Relaxed structures: LaLuY2O6

A uniaxial stress strained LaLuY2O6 along [100]. Positive strain is tensile. Indices refer to the conventional cell of the ordered crystal (Pm). The atoms and the rest of the lattice relaxed, so that the only stress is the imposed one.

LaLuY2O6 (Pm), relaxed in r2SCAN+rVV10+SOC:
{"group": "Pm", "cell": {"a": 5.832, "b": 3.668, "c": 6.497, "beta": 90.8}, "sites": [["La", "1a", 0.229, 0, 0.6563], ["Lu", "1a", 0.7451, 0, 0.3293], ["O", "1a", 0.3668, 0, 0.3259], ["O", "1a", 0.6764, 0, 0.6629], ["O", "1a", 0.9887, 0, 0.0205], ["O", "1b", 0.0072, 0.5, 0.4684], ["O", "1b", 0.3566, 0.5, 0.8444], ["O", "1b", 0.6461, 0.5, 0.1723], ["Y", "1b", 0.2436, 0.5, 0.1699], ["Y", "1b", 0.7404, 0.5, 0.85]]}

LaLuY2O6 (Pm), -1% uniaxial strain along [100], relaxed in r2SCAN:
{"group": "Pm", "cell": {"a": 5.81, "b": 3.676, "c": 6.547, "beta": 91.02}, "sites": [["La", "1a", 0.2293, 0, 0.6546], ["Lu", "1a", 0.7455, 0, 0.3297], ["O", "1a", 0.3667, 0, 0.3265], ["O", "1a", 0.6786, 0, 0.6635], ["O", "1a", 0.9876, 0, 0.0218], ["O", "1b", 0.0086, 0.5, 0.4659], ["O", "1b", 0.3547, 0.5, 0.8442], ["O", "1b", 0.6454, 0.5, 0.172], ["Y", "1b", 0.2437, 0.5, 0.1696], ["Y", "1b", 0.7398, 0.5, 0.8522]]}

LaLuY2O6 (Pm), -1% uniaxial strain along [100], relaxed in PBEsol:
{"group": "Pm", "cell": {"a": 5.75, "b": 3.67, "c": 6.484, "beta": 90.73}, "sites": [["La", "1a", 0.2292, 0, 0.6566], ["Lu", "1a", 0.7458, 0, 0.3287], ["O", "1a", 0.3655, 0, 0.3256], ["O", "1a", 0.6759, 0, 0.6634], ["O", "1a", 0.9885, 0, 0.0201], ["O", "1b", 0.0088, 0.5, 0.47], ["O", "1b", 0.3554, 0.5, 0.8439], ["O", "1b", 0.6465, 0.5, 0.172], ["Y", "1b", 0.2435, 0.5, 0.1702], ["Y", "1b", 0.7407, 0.5, 0.8495]]}

LaLuY2O6 (Pm), -1% uniaxial strain along [100], relaxed in r2SCAN+rVV10+SOC:
{"group": "Pm", "cell": {"a": 5.774, "b": 3.675, "c": 6.518, "beta": 90.82}, "sites": [["La", "1a", 0.2286, 0, 0.6559], ["Lu", "1a", 0.7458, 0, 0.3291], ["O", "1a", 0.3662, 0, 0.3261], ["O", "1a", 0.678, 0, 0.6631], ["O", "1a", 0.9883, 0, 0.0211], ["O", "1b", 0.0071, 0.5, 0.4679], ["O", "1b", 0.3549, 0.5, 0.8443], ["O", "1b", 0.6465, 0.5, 0.172], ["Y", "1b", 0.2433, 0.5, 0.1699], ["Y", "1b", 0.7412, 0.5, 0.8505]]}

LaLuY2O6 (Pm), -0.5% uniaxial strain along [100], relaxed in r2SCAN:
{"group": "Pm", "cell": {"a": 5.839, "b": 3.673, "c": 6.536, "beta": 91.0}, "sites": [["La", "1a", 0.2295, 0, 0.6549], ["Lu", "1a", 0.7451, 0, 0.3298], ["O", "1a", 0.367, 0, 0.3264], ["O", "1a", 0.6778, 0, 0.6634], ["O", "1a", 0.9878, 0, 0.0214], ["O", "1b", 0.0087, 0.5, 0.4662], ["O", "1b", 0.3556, 0.5, 0.8443], ["O", "1b", 0.6453, 0.5, 0.1722], ["Y", "1b", 0.2438, 0.5, 0.1696], ["Y", "1b", 0.7394, 0.5, 0.8519]]}

LaLuY2O6 (Pm), -0.5% uniaxial strain along [100], relaxed in PBEsol:
{"group": "Pm", "cell": {"a": 5.779, "b": 3.666, "c": 6.474, "beta": 90.72}, "sites": [["La", "1a", 0.2294, 0, 0.6568], ["Lu", "1a", 0.7454, 0, 0.3288], ["O", "1a", 0.3659, 0, 0.3255], ["O", "1a", 0.6752, 0, 0.6633], ["O", "1a", 0.9887, 0, 0.0199], ["O", "1b", 0.0089, 0.5, 0.4702], ["O", "1b", 0.3562, 0.5, 0.844], ["O", "1b", 0.6462, 0.5, 0.1722], ["Y", "1b", 0.2437, 0.5, 0.1701], ["Y", "1b", 0.7403, 0.5, 0.8493]]}

LaLuY2O6 (Pm), -0.5% uniaxial strain along [100], relaxed in r2SCAN+rVV10+SOC:
{"group": "Pm", "cell": {"a": 5.803, "b": 3.671, "c": 6.507, "beta": 90.81}, "sites": [["La", "1a", 0.2288, 0, 0.6561], ["Lu", "1a", 0.7455, 0, 0.3292], ["O", "1a", 0.3665, 0, 0.326], ["O", "1a", 0.6772, 0, 0.663], ["O", "1a", 0.9885, 0, 0.0208], ["O", "1b", 0.0072, 0.5, 0.4682], ["O", "1b", 0.3558, 0.5, 0.8443], ["O", "1b", 0.6463, 0.5, 0.1722], ["Y", "1b", 0.2435, 0.5, 0.1699], ["Y", "1b", 0.7408, 0.5, 0.8503]]}

LaLuY2O6 (Pm), +0.5% uniaxial strain along [100], relaxed in r2SCAN:
{"group": "Pm", "cell": {"a": 5.898, "b": 3.666, "c": 6.514, "beta": 90.97}, "sites": [["La", "1a", 0.2299, 0, 0.6554], ["Lu", "1a", 0.7444, 0, 0.33], ["O", "1a", 0.3675, 0, 0.3261], ["O", "1a", 0.6763, 0, 0.6631], ["O", "1a", 0.9882, 0, 0.0206], ["O", "1b", 0.0088, 0.5, 0.4668], ["O", "1b", 0.3572, 0.5, 0.8445], ["O", "1b", 0.645, 0.5, 0.1726], ["Y", "1b", 0.2441, 0.5, 0.1695], ["Y", "1b", 0.7387, 0.5, 0.8514]]}

LaLuY2O6 (Pm), +0.5% uniaxial strain along [100], relaxed in PBEsol:
{"group": "Pm", "cell": {"a": 5.837, "b": 3.658, "c": 6.455, "beta": 90.7}, "sites": [["La", "1a", 0.2298, 0, 0.6571], ["Lu", "1a", 0.7448, 0, 0.329], ["O", "1a", 0.3665, 0, 0.3253], ["O", "1a", 0.6737, 0, 0.6631], ["O", "1a", 0.989, 0, 0.0193], ["O", "1b", 0.009, 0.5, 0.4706], ["O", "1b", 0.3578, 0.5, 0.8441], ["O", "1b", 0.6457, 0.5, 0.1725], ["Y", "1b", 0.2441, 0.5, 0.1701], ["Y", "1b", 0.7396, 0.5, 0.8489]]}

LaLuY2O6 (Pm), +0.5% uniaxial strain along [100], relaxed in r2SCAN+rVV10+SOC:
{"group": "Pm", "cell": {"a": 5.861, "b": 3.664, "c": 6.486, "beta": 90.78}, "sites": [["La", "1a", 0.2292, 0, 0.6565], ["Lu", "1a", 0.7448, 0, 0.3295], ["O", "1a", 0.3671, 0, 0.3258], ["O", "1a", 0.6757, 0, 0.6628], ["O", "1a", 0.9888, 0, 0.0201], ["O", "1b", 0.0073, 0.5, 0.4687], ["O", "1b", 0.3574, 0.5, 0.8445], ["O", "1b", 0.6459, 0.5, 0.1725], ["Y", "1b", 0.2438, 0.5, 0.1699], ["Y", "1b", 0.74, 0.5, 0.8498]]}

LaLuY2O6 (Pm), +1% uniaxial strain along [100], relaxed in r2SCAN:
{"group": "Pm", "cell": {"a": 5.927, "b": 3.663, "c": 6.503, "beta": 90.95}, "sites": [["La", "1a", 0.23, 0, 0.6556], ["Lu", "1a", 0.7441, 0, 0.3301], ["O", "1a", 0.3677, 0, 0.3259], ["O", "1a", 0.6755, 0, 0.663], ["O", "1a", 0.9883, 0, 0.0201], ["O", "1b", 0.0089, 0.5, 0.4672], ["O", "1b", 0.358, 0.5, 0.8446], ["O", "1b", 0.645, 0.5, 0.1728], ["Y", "1b", 0.2442, 0.5, 0.1695], ["Y", "1b", 0.7384, 0.5, 0.8512]]}

LaLuY2O6 (Pm), +1% uniaxial strain along [100], relaxed in PBEsol:
{"group": "Pm", "cell": {"a": 5.866, "b": 3.655, "c": 6.445, "beta": 90.69}, "sites": [["La", "1a", 0.23, 0, 0.6573], ["Lu", "1a", 0.7445, 0, 0.3291], ["O", "1a", 0.3668, 0, 0.3252], ["O", "1a", 0.673, 0, 0.663], ["O", "1a", 0.9891, 0, 0.0189], ["O", "1b", 0.0091, 0.5, 0.4708], ["O", "1b", 0.3585, 0.5, 0.8442], ["O", "1b", 0.6455, 0.5, 0.1726], ["Y", "1b", 0.2442, 0.5, 0.17], ["Y", "1b", 0.7392, 0.5, 0.8488]]}

LaLuY2O6 (Pm), +1% uniaxial strain along [100], relaxed in r2SCAN+rVV10+SOC:
{"group": "Pm", "cell": {"a": 5.89, "b": 3.661, "c": 6.476, "beta": 90.77}, "sites": [["La", "1a", 0.2295, 0, 0.6567], ["Lu", "1a", 0.7445, 0, 0.3296], ["O", "1a", 0.3673, 0, 0.3256], ["O", "1a", 0.6749, 0, 0.6627], ["O", "1a", 0.989, 0, 0.0198], ["O", "1b", 0.0073, 0.5, 0.4689], ["O", "1b", 0.3582, 0.5, 0.8445], ["O", "1b", 0.6457, 0.5, 0.1727], ["Y", "1b", 0.2439, 0.5, 0.1698], ["Y", "1b", 0.7397, 0.5, 0.8496]]}

LaLuY2O6 (Pm), +1% uniaxial strain along [100], other dimensions held, relaxed in r2SCAN:
{"group": "Pm", "cell": {"a": 5.927, "b": 3.669, "c": 6.525, "beta": 91.0}, "sites": [["La", "1a", 0.2302, 0, 0.655], ["Lu", "1a", 0.744, 0, 0.3301], ["O", "1a", 0.3677, 0, 0.326], ["O", "1a", 0.6762, 0, 0.6631], ["O", "1a", 0.9878, 0, 0.0206], ["O", "1b", 0.0097, 0.5, 0.4664], ["O", "1b", 0.3574, 0.5, 0.8445], ["O", "1b", 0.6448, 0.5, 0.1729], ["Y", "1b", 0.2443, 0.5, 0.1695], ["Y", "1b", 0.7379, 0.5, 0.8519]]}

LaLuY2O6 (Pm), +1% uniaxial strain along [100], other dimensions held, relaxed in PBEsol:
{"group": "Pm", "cell": {"a": 5.866, "b": 3.662, "c": 6.465, "beta": 90.72}, "sites": [["La", "1a", 0.2302, 0, 0.6568], ["Lu", "1a", 0.7443, 0, 0.3291], ["O", "1a", 0.3668, 0, 0.3252], ["O", "1a", 0.6736, 0, 0.6631], ["O", "1a", 0.9887, 0, 0.0193], ["O", "1b", 0.0099, 0.5, 0.4702], ["O", "1b", 0.358, 0.5, 0.8441], ["O", "1b", 0.6455, 0.5, 0.1727], ["Y", "1b", 0.2443, 0.5, 0.1701], ["Y", "1b", 0.7387, 0.5, 0.8493]]}

LaLuY2O6 (Pm), +1% uniaxial strain along [100], other dimensions held, relaxed in r2SCAN+rVV10+SOC:
{"group": "Pm", "cell": {"a": 5.89, "b": 3.667, "c": 6.497, "beta": 90.82}, "sites": [["La", "1a", 0.2296, 0, 0.6562], ["Lu", "1a", 0.7444, 0, 0.3296], ["O", "1a", 0.3674, 0, 0.3257], ["O", "1a", 0.6756, 0, 0.6628], ["O", "1a", 0.9885, 0, 0.0202], ["O", "1b", 0.0081, 0.5, 0.4682], ["O", "1b", 0.3576, 0.5, 0.8445], ["O", "1b", 0.6456, 0.5, 0.1728], ["Y", "1b", 0.244, 0.5, 0.1698], ["Y", "1b", 0.7392, 0.5, 0.8503]]}
